Relaxed structures: KCu3S2

Films of KCu3S2 with (100) faces were cut to different thicknesses. Each has the bulk's composition, and bare surfaces. The in-plane lattice was held at the bulk's, and all atoms relaxed.

The (100) surface of KCu3S2 (C2/m), 13.2 Å film, relaxed in PBEsol (VASP):
24
Lattice="3.8284 0 0 0 8.1571 0 0 0 25.6529" pbc="T T F"
S 1.914 2.012 6.545
Cu 0 2.837 7.362
K 0 7.707 7.372
Cu 1.914 4.14 8.236
Cu 1.914 1.752 8.726
S 0 4.995 8.769
Cu 0 3.058 10.038
S 1.914 0.489 10.415
K 1.914 5.758 11.169
Cu 0 0.601 11.684
Cu 1.914 2.352 11.72
S 0 3.478 12.303
S 0 7.212 13.35
Cu 1.914 0.181 13.933
Cu 0 1.932 13.969
K 1.914 4.932 14.484
S 1.914 2.044 15.238
Cu 0 7.632 15.614
Cu 1.914 0.781 16.927
S 0 5.695 16.884
Cu 1.914 6.55 17.417
K 0 2.983 18.281
Cu 0 7.853 18.291
S 1.914 0.521 19.108
